Relaxed structures from a DFT study of interstitial As in LiTaO3 (R3c)

They can include metastable forms and reference structures, such as a clean host or a free molecule. Learned potentials proposed many of the starting structures, and made any amorphous part.

A periodic cell (AsLi38O114Ta38, charge +2, atomic moments summing to 0.7 μB), relaxed in r2SCAN:
191
Lattice="7.706 10.3812 4.6005 12.8434 -1.483 -4.6005 -5.1374 11.8642 -4.6005" pbc="T T T"
Li 7.719 10.376 -9.156
O 8.348 8.935 -7.525
O 6.128 10.519 -7.537
O 8.606 11.646 -7.544
Li 5.118 8.88 -6.882
Li 10.245 8.873 -6.888
Li 7.684 13.325 -6.865
Ta 10.253 5.912 -6.185
Ta 7.689 10.369 -6.187
Ta 10.26 14.789 -6.162
Ta 2.567 10.363 -6.105
O 12.138 2.955 -5.239
O 9.25 4.586 -5.237
O 6.78 5.712 -5.226
O 11.904 5.692 -5.239
O 4.497 7.462 -5.217
O 9.638 7.452 -5.222
O 1.57 9.037 -5.184
O 6.706 9.045 -5.219
O 11.856 9.062 -5.228
O -0.92 10.164 -5.22
O 4.22 10.174 -5.186
O 9.353 10.165 -5.239
O 1.91 11.904 -5.196
O 7.057 11.899 -5.228
O 12.178 11.92 -5.237
O 4.12 13.495 -5.221
O 9.27 13.466 -5.228
O 6.788 14.603 -5.245
O 11.918 14.624 -5.233
O 9.628 16.322 -5.2
O 11.889 17.985 -5.18
Li 10.198 2.925 -4.572
Li 2.574 7.397 -4.558
Li 7.706 7.396 -4.595
Li 12.805 7.383 -4.595
Li 10.267 11.847 -4.554
Li -0.012 11.858 -4.604
Li 5.132 11.856 -4.58
Li 7.702 16.295 -4.569
Li 12.848 16.313 -4.573
Ta 12.739 4.324 -3.964
Ta 10.26 -0.012 -3.882
Ta 7.701 4.443 -3.876
Ta -0.018 8.885 -3.864
Ta 5.154 8.879 -3.866
Ta 10.287 8.913 -3.912
Ta 7.712 13.339 -3.888
Ta -2.608 13.361 -3.912
Ta 2.56 13.354 -3.87
Ta 12.833 13.352 -3.879
Ta 10.277 17.796 -3.911
Ta 15.416 17.782 -3.873
O 13.407 5.95 -2.969
O 8.631 -0.233 -2.894
O 5.8 1.529 -2.942
O 10.903 1.51 -2.932
O 3.576 3.116 -2.933
O 8.698 3.111 -2.924
O 13.838 3.143 -2.926
O 6.052 4.241 -2.931
O 11.149 4.222 -2.939
As 15.403 5.932 -2.928
O 3.187 5.97 -2.911
O 8.365 5.975 -2.934
O 1 7.577 -2.905
O 6.157 7.554 -2.916
O 11.303 7.596 -2.934
O -1.666 8.677 -2.92
O 3.503 8.659 -2.913
O 8.638 8.694 -2.927
O 13.858 8.654 -2.92
O 0.631 10.435 -2.927
O 5.794 10.423 -2.927
O 10.921 10.436 -2.944
O 16.018 10.401 -2.927
O -1.594 12.01 -2.944
O 3.568 12.022 -2.933
O 8.707 12.021 -2.923
O 13.833 12.022 -2.926
O 6.048 13.145 -2.938
O 11.186 13.144 -2.926
O 16.334 13.112 -2.931
O 0.891 13.159 -2.944
O -1.944 14.856 -2.923
O 3.218 14.88 -2.92
O 8.345 14.867 -2.932
O 13.478 14.878 -2.927
O 1.025 16.448 -2.933
O 6.144 16.469 -2.929
O 11.276 16.497 -2.927
O 16.406 16.451 -2.928
O 3.494 17.59 -2.928
O 8.628 17.583 -2.939
O 13.769 17.588 -2.925
O 10.886 19.322 -2.893
Li 2.571 10.361 -2.476
Li 7.714 1.467 -2.264
Li -0.002 5.923 -2.323
Li 5.128 5.919 -2.33
Li 10.284 5.921 -2.277
Li 7.713 10.389 -2.282
Li 12.834 10.388 -2.3
Li -0.01 14.842 -2.269
Li 5.141 14.842 -2.274
Li 10.273 14.84 -2.271
Li 15.401 14.82 -2.269
Li 7.71 19.276 -2.278
Ta -0.086 11.899 -1.653
Ta -0.012 2.895 -1.629
Ta 5.147 2.944 -1.596
Ta 10.26 2.946 -1.571
Ta 2.571 7.379 -1.573
Ta 7.758 7.433 -1.618
Ta 12.805 7.44 -1.564
Ta 18.028 7.416 -1.562
Li 15.422 8.888 -1.592
Ta 5.169 11.89 -1.618
Ta 10.284 11.859 -1.584
Ta 15.402 11.878 -1.59
Ta 2.578 16.314 -1.571
Ta 7.714 16.319 -1.591
Ta 12.838 16.314 -1.58
Ta 5.142 20.746 -1.576
O 4.253 7.183 -0.652
O 1.894 8.986 -0.685
O 4.144 10.531 -0.677
O 1.638 11.775 -0.679
O 1.921 0.044 -0.643
O 4.122 1.644 -0.635
O 1.628 2.76 -0.628
O 6.791 2.751 -0.633
O 4.511 4.492 -0.649
O 9.648 4.49 -0.623
O 1.525 6.055 -0.645
O 6.767 6.064 -0.625
O 11.864 6.086 -0.624
O 9.381 7.202 -0.641
O 14.492 7.33 -0.6
O 7.069 8.925 -0.622
O 17.235 8.931 -0.638
O 12.168 8.958 -0.634
O 14.461 10.447 -0.648
O 9.281 10.532 -0.632
O 19.524 10.504 -0.644
O 6.788 11.645 -0.632
O 11.945 11.65 -0.64
O 17.043 11.637 -0.63
O 4.492 13.387 -0.632
O 9.63 13.381 -0.62
O 14.748 13.376 -0.618
O 1.558 15.007 -0.619
O 6.698 14.988 -0.635
O 11.827 14.997 -0.624
O 4.219 16.101 -0.618
O 9.35 16.096 -0.625
O 7.066 17.838 -0.618
O 1.923 17.86 -0.645
O 4.139 19.431 -0.621
O 1.676 20.581 -0.625
Li 2.591 4.429 0.014
Li 7.764 4.405 0.026
Li 5.143 8.907 0.022
Li 7.706 13.342 0.001
Li 2.577 13.44 0.031
Li 12.829 13.358 0.021
Li 5.144 17.787 0.029
Li 10.269 8.896 0.051
Li 15.389 8.903 0.471
Ta 2.524 10.51 0.462
Ta 5.263 5.886 0.63
Ta 10.278 5.927 0.726
Ta 7.716 10.35 0.701
Ta 12.847 10.383 0.719
Ta 5.151 14.821 0.706
Ta 10.262 14.809 0.716
O 3.524 5.626 1.611
O 3.597 9.213 1.65
O 5.713 7.452 1.672
O 10.931 7.46 1.672
O 8.724 9.04 1.661
O 13.849 9.074 1.707
O 6.083 10.171 1.684
O 11.216 10.167 1.674
O 8.367 11.893 1.669
O 6.14 13.476 1.654
O 8.613 14.604 1.675
O 5.778 16.345 1.674
Li 7.716 7.403 2.335
Li 10.294 11.846 2.316
Li 5.118 11.855 2.295

A periodic cell (AsLi38O114Ta38, charge +4, atomic moments summing to 0.9 μB), relaxed in r2SCAN:
191
Lattice="7.706 10.3812 4.6005 12.8434 -1.483 -4.6005 -5.1374 11.8642 -4.6005" pbc="T T T"
O 8.367 8.979 -7.549
O 6.159 10.549 -7.54
O 8.596 11.772 -7.53
Li 5.141 8.916 -6.877
Li 10.28 8.88 -6.84
Li 7.682 13.278 -6.429
Ta 10.21 5.943 -6.239
Ta 2.572 10.394 -6.171
Ta 7.718 10.388 -6.187
Ta 10.27 14.827 -6.066
O 11.948 5.735 -5.276
O 12.188 11.949 -5.258
O 9.604 16.365 -5.256
O 11.828 17.94 -5.257
O 12.24 2.977 -5.219
O 9.284 4.614 -5.223
O 6.788 5.708 -5.229
O 4.504 7.47 -5.226
O 9.642 7.466 -5.238
O 1.572 9.074 -5.218
O 6.718 9.07 -5.229
O 11.844 9.075 -5.23
O -0.926 10.196 -5.218
O 4.228 10.176 -5.232
O 9.361 10.175 -5.241
O 1.931 11.928 -5.234
O 7.084 11.908 -5.188
O 4.141 13.503 -5.228
O 9.278 13.492 -5.217
O 6.812 14.601 -5.222
O 11.93 14.654 -5.249
Li 10.255 2.963 -4.622
Li 2.577 7.421 -4.628
Li 7.713 7.4 -4.61
Li 12.856 7.47 -4.598
Li 0.042 11.861 -4.576
Li 5.136 11.851 -4.566
Li 10.284 11.847 -4.541
Li 7.685 16.322 -4.546
Li 12.858 16.33 -4.546
Ta 12.734 4.554 -3.968
Ta -2.602 13.196 -3.958
Ta 10.274 0.001 -3.881
Li 12.813 1.48 -3.897
Ta 7.716 4.437 -3.886
Ta 0.001 8.915 -3.879
Ta 5.172 8.917 -3.905
Ta 10.312 8.905 -3.9
Ta 12.863 13.328 -3.866
Ta 2.57 13.35 -3.876
Ta 10.287 17.831 -3.87
Ta 15.404 17.835 -3.902
Ta 7.678 13.348 -3.791
O 13.921 3.07 -3.095
O -1.964 14.979 -3.098
O 8.653 -0.182 -2.91
O 5.786 1.513 -2.918
O 11.044 1.526 -2.931
O 3.57 3.134 -2.926
O 8.75 3.113 -2.938
O 6.066 4.238 -2.907
O 11.213 4.245 -2.919
O 3.22 5.989 -2.93
O 8.354 5.974 -2.93
O 13.494 5.963 -2.933
O 1.009 7.59 -2.91
O 6.146 7.58 -2.935
O 11.283 7.568 -2.94
O -1.646 8.692 -2.933
O 3.503 8.712 -2.923
O 8.633 8.698 -2.932
O 13.755 8.682 -2.933
O 5.777 10.447 -2.931
O 10.922 10.432 -2.932
O 16.052 10.426 -2.917
O 0.632 10.455 -2.925
O -1.597 12.034 -2.9
O 3.567 12.029 -2.923
O 8.708 12.025 -2.903
O 13.846 12.017 -2.921
O 0.905 13.142 -2.941
O 11.198 13.139 -2.937
O 16.32 13.146 -2.931
O 6.04 13.166 -2.889
O 3.201 14.894 -2.94
O 8.367 14.882 -2.909
O 13.479 14.884 -2.94
O 0.979 16.481 -2.93
O 6.15 16.48 -2.931
O 11.286 16.485 -2.941
O 16.409 16.481 -2.933
O 3.479 17.593 -2.946
O 8.637 17.59 -2.936
O 13.777 17.604 -2.924
O 10.936 19.345 -2.935
Li 5.151 5.944 -2.38
Li -0.009 5.97 -2.382
Li 7.732 1.473 -2.274
Li 15.399 5.943 -2.301
Li 2.564 10.414 -2.284
Li 7.706 10.406 -2.286
Li 12.848 10.375 -2.281
Li 0.004 14.829 -2.309
Li 10.291 14.838 -2.272
Li 15.377 14.825 -2.275
Li 5.121 14.851 -2.292
Li 7.735 19.267 -2.277
Li 10.27 5.938 -2.247
Ta 5.175 2.89 -1.651
Ta 10.283 2.939 -1.581
Ta 12.847 7.398 -1.587
Ta 17.959 7.427 -1.581
Ta 2.614 7.488 -1.644
Ta 7.754 7.455 -1.649
Ta 0.027 11.888 -1.573
Ta 5.113 11.857 -1.563
Ta 10.292 11.865 -1.575
Ta 15.426 11.861 -1.572
Ta 2.53 16.328 -1.6
Ta 7.713 16.332 -1.575
Ta 12.854 16.331 -1.595
Ta 5.169 20.716 -1.633
O 1.882 0.054 -0.653
O 6.712 6.058 -0.662
O 4.101 1.657 -0.628
O 1.599 2.815 -0.597
O 6.776 2.765 -0.626
O 4.42 4.471 -0.609
O 9.659 4.478 -0.63
O 1.632 6.059 -0.606
O 11.834 6.093 -0.633
O 4.225 7.204 -0.63
O 9.351 7.195 -0.638
O 14.496 7.205 -0.636
O 1.924 8.944 -0.623
O 7.057 8.929 -0.624
O 12.198 8.938 -0.626
O 17.36 8.964 -0.621
O 4.117 10.534 -0.622
O 9.271 10.542 -0.633
O 14.416 10.54 -0.622
O 19.597 10.621 -0.606
O 6.774 11.65 -0.628
O 1.65 11.668 -0.613
O 11.936 11.655 -0.621
O 17.075 11.66 -0.625
O 4.473 13.403 -0.632
O 9.645 13.401 -0.632
O 14.776 13.39 -0.617
O 1.56 14.999 -0.631
O 6.695 15.009 -0.63
O 11.845 14.998 -0.634
O 4.207 16.131 -0.642
O 9.36 16.12 -0.628
O 1.929 17.859 -0.631
O 7.073 17.868 -0.63
O 4.132 19.455 -0.637
O 1.639 20.555 -0.632
Li 7.711 13.356 -0.175
Li 7.755 4.408 0
Li 5.12 8.935 0.017
Li 10.264 8.896 -0.008
Li 15.407 8.901 0.03
Li 20.483 8.893 -0.032
Li 12.849 13.347 -0.036
Li 2.57 13.351 0.035
Li 5.15 17.831 -0.013
As 2.593 4.447 0.219
Ta 5.285 5.992 0.633
Ta 10.268 5.91 0.709
Ta 7.699 10.349 0.69
Ta 12.842 10.338 0.688
Ta 2.561 10.382 0.732
Ta 10.313 14.847 0.688
Ta 5.073 14.89 0.655
O 3.408 5.629 1.493
O 6.085 13.489 1.627
O 8.621 14.658 1.639
O 5.786 7.456 1.685
O 10.927 7.459 1.674
O 3.578 9.054 1.672
O 8.716 9.059 1.663
O 13.868 9.057 1.667
O 6.062 10.165 1.676
O 11.204 10.176 1.675
O 8.371 11.909 1.653
O 5.778 16.356 1.67
Li 10.289 11.855 2.231
Li 5.093 11.841 2.31
Li 7.733 7.428 2.354
Ta 7.624 13.368 2.772

A periodic cell (AsLi38O114Ta38, charge -3), relaxed in r2SCAN:
191
Lattice="7.706 10.3812 4.6005 12.8434 -1.483 -4.6005 -5.1374 11.8642 -4.6005" pbc="T T T"
O 6.249 10.512 -7.634
O 8.386 8.9 -7.497
O 8.669 11.686 -7.495
Li 5.166 8.907 -6.869
Li 10.279 8.87 -6.902
Li 7.687 13.35 -6.945
O 4.15 11.712 -6.757
Ta 2.558 10.49 -6.379
Ta 7.68 10.403 -6.254
Ta 10.303 5.95 -6.207
Ta 10.273 14.81 -6.193
Li 0 11.782 -5.6
O 12.229 3.033 -5.266
O 7.028 11.923 -5.262
O 1.958 12.004 -5.275
O 6.807 14.646 -5.251
O 9.296 4.633 -5.209
O 6.794 5.728 -5.232
O 11.945 5.728 -5.241
O 4.512 7.404 -5.189
O 9.648 7.471 -5.224
O 1.546 9.128 -5.188
O 6.682 9.085 -5.245
O 11.861 9.084 -5.18
O 9.342 10.177 -5.216
O 12.175 11.902 -5.194
O 9.284 13.488 -5.214
O 11.928 14.633 -5.239
O 9.643 16.32 -5.212
O 11.857 17.977 -5.216
O 4.077 10.003 -5.106
O -1.038 10.166 -5.111
O 4.151 13.655 -5.133
Li 5.001 11.826 -5.036
Li 12.757 -1.469 -4.569
Li 10.32 2.962 -4.636
Li 7.687 7.431 -4.583
Li 12.823 7.407 -4.575
Li 2.572 7.507 -4.629
Li 10.258 11.857 -4.584
Li 7.72 16.322 -4.569
Li 12.844 16.329 -4.553
Ta 10.176 0.046 -3.872
Ta 12.839 4.444 -3.901
Ta 7.719 4.456 -3.897
Ta 0.069 8.949 -3.913
Ta 5.118 8.939 -3.901
Ta 10.249 8.938 -3.909
Ta -2.552 13.344 -3.932
Ta 2.531 13.36 -3.889
Ta 7.68 13.356 -3.918
Ta 12.872 13.368 -3.916
Ta 10.275 17.803 -3.885
Ta 15.449 17.773 -3.887
O 14.032 12.115 -3.154
O 10.943 1.635 -2.992
O 13.478 5.976 -2.951
O 8.344 14.88 -2.951
O 11.288 16.45 -2.953
O 3.466 17.595 -2.956
O 8.611 17.591 -2.958
O 5.636 1.567 -2.874
O 8.688 3.129 -2.907
O 13.846 3.123 -2.926
O 3.527 3.229 -2.903
O 6.066 4.256 -2.921
O 11.193 4.3 -2.944
O 3.219 6.01 -2.947
O 8.37 5.992 -2.936
O 1.003 7.569 -2.921
O 6.158 7.551 -2.945
O 11.283 7.596 -2.928
O -1.633 8.669 -2.921
O 3.514 8.681 -2.856
O 8.623 8.698 -2.936
O 13.836 8.67 -2.86
O 5.799 10.429 -2.901
O 10.916 10.441 -2.884
O -1.605 12.028 -2.87
O 3.536 12.035 -2.927
O 8.669 12.033 -2.946
O 16.378 13.107 -2.877
O 0.931 13.199 -2.85
O 6.05 13.188 -2.914
O -1.91 14.876 -2.931
O 3.21 14.9 -2.93
O 13.517 14.882 -2.936
O 16.416 16.434 -2.917
O 0.997 16.486 -2.95
O 6.126 16.478 -2.938
O 13.77 17.589 -2.931
O 16.017 10.337 -2.829
O 0.671 10.415 -2.849
Li 12.914 10.444 -2.76
O 11.268 13.099 -2.845
O 10.919 19.253 -2.835
Li 2.589 10.38 -2.399
Li -0.008 5.928 -2.277
Li 5.144 5.949 -2.314
Li 10.252 5.944 -2.274
Li 15.384 5.912 -2.289
Li 7.703 10.373 -2.272
Li 10.279 14.832 -2.291
Li 0.016 14.875 -2.267
Li 5.122 14.867 -2.269
Li 7.63 1.575 -2.236
Li 15.434 14.779 -2.24
Li 7.633 19.221 -2.227
Ta 0.033 2.946 -1.582
Ta 5.102 2.99 -1.598
Ta 10.286 2.984 -1.613
Ta 2.566 7.4 -1.602
Ta 7.674 7.408 -1.614
Ta 12.797 7.408 -1.604
Ta 18.063 7.362 -1.625
Ta -0.045 11.891 -1.648
Ta 5.146 11.905 -1.646
Ta 10.225 11.89 -1.571
Ta 2.588 16.33 -1.606
Ta 7.685 16.32 -1.599
Ta 12.85 16.309 -1.594
Ta 5.101 20.807 -1.572
Ta 15.372 11.788 -1.508
Li 15.517 8.523 -1.407
O 13.573 11.081 -1.111
O 9.627 4.543 -0.672
O 14.483 7.093 -0.691
O 7.032 8.937 -0.65
O 17.591 8.935 -0.717
O 4.135 10.547 -0.651
O 9.173 10.503 -0.699
O 17.238 11.737 -0.737
O 9.541 13.459 -0.668
O 1.534 15.021 -0.715
O 11.837 14.966 -0.656
O 9.363 16.167 -0.663
O 1.714 20.508 -0.653
O 4.155 1.642 -0.6
O 1.66 2.797 -0.592
O 6.752 2.801 -0.613
O 4.444 4.534 -0.629
O 1.586 6.077 -0.619
O 6.695 6.076 -0.649
O 11.832 6.065 -0.635
O 4.211 7.228 -0.615
O 9.341 7.228 -0.633
O 1.897 8.931 -0.618
O 19.604 10.585 -0.595
O 1.621 11.677 -0.592
O 6.753 11.684 -0.633
O 4.474 13.398 -0.63
O 14.821 13.423 -0.62
O 6.7 15.002 -0.647
O 4.213 16.106 -0.619
O 1.904 17.829 -0.623
O 7.072 17.855 -0.645
O 4.114 19.383 -0.637
O 1.849 0.02 -0.546
O 12.178 8.852 -0.516
O 11.489 11.708 -0.207
Li 2.557 4.455 0.04
Li 7.718 4.453 0.008
Li 5.151 8.895 0.004
Li 12.842 13.277 -0.03
Li 2.532 13.418 -0.01
Li 7.66 13.376 0.047
Li 5.177 17.808 0.03
Li 10.239 8.899 0.072
As 15.364 9.993 0.378
Ta 2.585 10.396 0.587
Ta 12.891 10.36 0.633
Ta 5.122 5.918 0.693
Ta 10.259 5.946 0.69
Ta 7.689 10.381 0.679
Ta 5.124 14.807 0.742
Ta 10.244 14.885 0.675
O 5.829 7.453 1.629
O 6.04 10.159 1.599
O 8.378 11.914 1.633
Li 10.382 11.858 1.551
O 6.189 13.495 1.627
O 8.625 14.66 1.648
O 3.489 5.738 1.684
O 10.867 7.44 1.7
O 3.553 9.075 1.708
O 8.669 9.06 1.669
O 5.792 16.347 1.675
O 11.179 10.119 1.77
O 13.506 9.074 2.076
Li 7.744 7.404 2.343
Li 5.161 11.883 2.393

A periodic cell (AsLi16O48Ta16, charge -1), relaxed in r2SCAN:
81
Lattice="5.1374 -8.8982 0 -5.1374 -8.8982 0 -5.1374 -2.9661 -9.201" pbc="T T T"
Li -2.57 -16.236 -9.098
Li -4.995 -11.86 -8.995
Li -2.535 -7.425 -9.002
Ta -5.209 -14.873 -8.496
Ta -2.512 -10.316 -8.481
Ta -7.723 -10.333 -8.443
Ta -5.153 -5.931 -8.448
O -4.513 -4.329 -7.622
O -4.233 -19.478 -7.529
O -4.152 -16.139 -7.492
O -6.8 -15.069 -7.468
O -1.678 -15.008 -7.492
O -4.517 -13.303 -7.525
O -6.717 -11.697 -7.524
O -1.57 -11.696 -7.55
O -4.19 -10.622 -7.535
O -7.039 -8.836 -7.466
O -4.171 -7.226 -7.468
O -1.998 -8.811 -7.444
Li -2.594 -13.3 -6.898
Li -5.086 -8.92 -6.938
Li -0.079 -8.862 -6.915
Li -2.586 -4.444 -6.913
Ta -2.602 -16.309 -6.183
Ta -5.158 -11.923 -6.207
Ta -0.012 -11.87 -6.218
Ta -2.641 -7.327 -5.969
O -3.44 -5.617 -5.537
O -6.224 -13.182 -5.265
O -1.048 -13.186 -5.281
O -0.666 -10.315 -5.311
O -3.665 -8.801 -5.274
O -3.554 -17.675 -5.216
O -3.26 -14.806 -5.177
O -3.53 -12.074 -5.2
O -5.876 -10.382 -5.249
O -6.1 -7.635 -5.234
O -0.869 -7.592 -5.238
O -3.538 -3.089 -5.221
Li -0.158 -14.839 -4.678
Li -2.552 -10.384 -4.631
Li -0.038 -5.865 -4.556
Li 2.533 -10.436 -4.503
Ta -5.247 -9.032 -3.968
Ta 0.031 -8.944 -3.954
Ta -2.548 -13.374 -3.877
Ta -2.734 -4.466 -3.92
As -2.812 -6.862 -3.101
O -1.715 -18.04 -2.958
O -1.589 -9.404 -3.033
O -4.785 -7.437 -2.973
O -1.273 -5.5 -2.992
O -1.553 -14.671 -2.941
O 0.726 -13.269 -2.922
O -1.93 -11.874 -2.88
O -4.19 -10.246 -2.897
O 1.004 -10.215 -2.916
O -2.009 -2.928 -2.911
O -4.128 -13.505 -2.833
O 0.497 -7.44 -2.812
Li -0.136 -3.012 -2.284
Li -2.467 -16.322 -2.191
Li -0.077 -11.721 -2.22
Ta 0.16 -14.767 -1.658
Li -1.486 -8.182 -1.696
Ta -2.635 -10.493 -1.604
Ta 2.551 -10.404 -1.574
Ta 0.074 -5.859 -1.536
O -3.074 -8.831 -0.673
O -0.955 -16.065 -0.608
O -0.64 -13.288 -0.599
O -3.574 -11.761 -0.57
O 1.556 -11.674 -0.563
O -0.954 -10.573 -0.617
O 1.959 -8.815 -0.641
O 1.717 -6.068 -0.612
O -0.673 -4.371 -0.582
O -0.915 -1.694 -0.649
O -0.887 -7.145 -0.441
O -3.539 -6.01 -0.385
Li 0.004 -17.769 -0.02

A periodic cell (AsLi16O48Ta16, charge -1), relaxed in r2SCAN:
81
Lattice="5.1374 -8.8982 0 -5.1374 -8.8982 0 -5.1374 -2.9661 -9.201" pbc="T T T"
Li -5.084 -11.776 -9.11
Li -7.65 -7.435 -9.147
Li -2.549 -7.441 -9.119
Ta -5.081 -14.681 -8.521
Ta -7.673 -10.45 -8.493
Ta -5.089 -5.912 -8.474
Ta -2.542 -10.402 -8.423
O -9.488 -11.316 -8.095
O -3.996 -15.902 -7.516
O -6.674 -15.089 -7.455
O -1.602 -14.922 -7.481
O -4.465 -13.199 -7.494
O -6.696 -11.72 -7.456
O -4.226 -10.574 -7.485
O -2.031 -8.816 -7.508
O -6.92 -8.716 -7.525
O -4.131 -7.305 -7.492
O -1.651 -11.684 -7.339
Li -5.57 -16.819 -7.159
O -4.392 -4.677 -7.242
Li -5.1 -8.921 -6.977
As -4.274 -18.62 -6.936
Li -2.569 -13.31 -6.758
Li -2.473 -4.479 -6.761
Ta -2.409 -16.251 -6.237
Ta 0.083 -11.94 -6.243
Ta -5.124 -11.829 -6.121
Ta -2.674 -7.416 -6.125
O -0.932 -7.665 -5.253
O -3.497 -17.57 -5.215
O -3.185 -14.764 -5.178
O -6.106 -13.202 -5.18
O -5.807 -10.307 -5.169
O -3.555 -8.789 -5.161
O -1.018 -13.19 -5.134
O -3.507 -12.042 -5.143
O -5.984 -7.547 -5.144
O -3.196 -5.921 -5.108
O -3.443 -3.262 -5.15
O -0.615 -10.52 -4.868
Li 2.541 -10.405 -4.603
Li 0.048 -5.979 -4.553
Li 0.02 -14.747 -4.49
Li -2.513 -10.434 -4.55
Ta -2.535 -13.385 -3.875
Ta -0.031 -8.937 -3.917
Ta -5.121 -8.875 -3.843
Ta -2.518 -4.431 -3.819
O -1.527 -14.654 -2.852
O -4.191 -13.528 -2.874
O 0.951 -13.534 -2.864
O -1.91 -11.826 -2.866
O -4.142 -10.213 -2.851
O 1.115 -10.151 -2.887
O -1.638 -9.077 -2.931
O 0.648 -7.353 -2.913
O -1.551 -5.786 -2.869
O -1.862 -2.904 -2.866
O -1.591 -17.946 -2.828
O -4.473 -7.382 -2.838
Li 0.052 -11.794 -2.55
Li -2.537 -7.42 -2.231
Li 2.561 -7.364 -2.219
Li 0.037 -2.993 -2.23
Ta -2.51 -10.399 -1.614
Ta 2.608 -10.352 -1.559
Ta 0.053 -5.942 -1.575
Ta 0.033 -14.784 -1.515
O -3.033 -8.777 -0.798
O -1.002 -16.117 -0.58
O 1.61 -11.685 -0.624
O -0.852 -10.504 -0.617
O 1.956 -8.854 -0.557
Li -5.038 -8.836 -0.55
O -3.445 -6.118 -0.608
O 1.685 -6.15 -0.602
O -0.589 -4.371 -0.609
O -0.856 -1.644 -0.567
O -0.61 -13.298 -0.504
O -3.499 -11.652 -0.531
O -0.913 -7.204 -0.525

A periodic cell (AsLi16O48Ta16, charge +5), relaxed in r2SCAN:
81
Lattice="5.1374 -8.8982 0 -5.1374 -8.8982 0 -5.1374 -2.9661 -9.201" pbc="T T T"
Li 0.01 -11.878 -9.097
Li -5.138 -8.937 -8.615
Ta -5.126 -14.833 -8.472
Ta -7.694 -10.485 -8.505
Ta -2.483 -10.333 -8.499
Ta -5.219 -5.906 -8.493
O -4.151 -19.505 -7.452
O -1.662 -15.101 -7.468
O -6.636 -11.695 -7.466
O -1.573 -11.658 -7.452
O -1.96 -8.811 -7.468
O -4.52 -4.445 -7.458
O -4.157 -16.199 -7.442
O -6.795 -14.993 -7.438
O -4.431 -13.31 -7.445
O -4.328 -10.253 -7.34
O -6.693 -8.925 -7.347
O -4.359 -7.532 -7.339
Li -2.487 -13.335 -6.87
Li -0.017 -8.975 -6.874
Li -2.609 -4.391 -6.872
As -5.127 -8.902 -6.345
Ta -2.709 -16.288 -6.173
Ta -5.087 -12.015 -6.175
Ta 0.007 -11.874 -6.155
Ta -2.454 -7.307 -6.168
O -3.56 -17.669 -5.181
O -0.995 -13.202 -5.18
O -3.464 -12.068 -5.177
O -0.641 -10.334 -5.183
O -5.712 -10.229 -5.213
O -3.689 -8.752 -5.211
O -5.979 -7.732 -5.211
O -3.234 -5.88 -5.178
O -3.48 -3.173 -5.173
O -3.175 -14.824 -5.135
O -6.126 -13.153 -5.144
O -0.954 -7.632 -5.131
Li -5.125 -14.83 -4.611
Li -7.693 -10.379 -4.621
Li -2.563 -10.386 -4.634
Li -5.131 -5.938 -4.602
Ta -2.48 -13.332 -3.84
Ta -0.018 -8.984 -3.843
Ta -2.617 -4.393 -3.842
Ta -5.128 -8.905 -3.538
O -1.513 -14.668 -2.855
O -4.197 -13.534 -2.937
O 0.671 -7.395 -2.939
O -1.581 -5.775 -2.94
O -1.942 -2.894 -2.856
O -1.668 -17.939 -2.757
O 0.933 -13.544 -2.815
O -1.895 -11.833 -2.817
O -4.169 -10.289 -2.758
O 0.996 -10.228 -2.813
O -1.649 -9.149 -2.849
O -4.405 -7.384 -2.753
Li 0.01 -11.864 -2.274
Li 2.554 -7.344 -2.254
Li -2.476 -7.431 -2.249
Li -0.04 -3.025 -2.243
Ta 0.01 -5.94 -1.808
Ta 0.055 -14.774 -1.499
Ta -2.539 -10.463 -1.5
Ta 2.505 -10.375 -1.502
O -1.008 -7.18 -0.605
O 1.585 -6.196 -0.592
O -0.557 -4.448 -0.594
O -1 -16.125 -0.53
O -0.653 -13.289 -0.524
O -3.524 -11.742 -0.463
O 1.564 -11.733 -0.532
O -0.892 -10.592 -0.528
O -3.171 -8.877 -0.526
O 1.891 -8.882 -0.46
O -3.487 -6.093 -0.452
O -0.945 -1.721 -0.528
Li -0.039 -8.863 -0.216
Li -2.493 -4.432 -0.17
Li -2.576 -13.418 -0.143
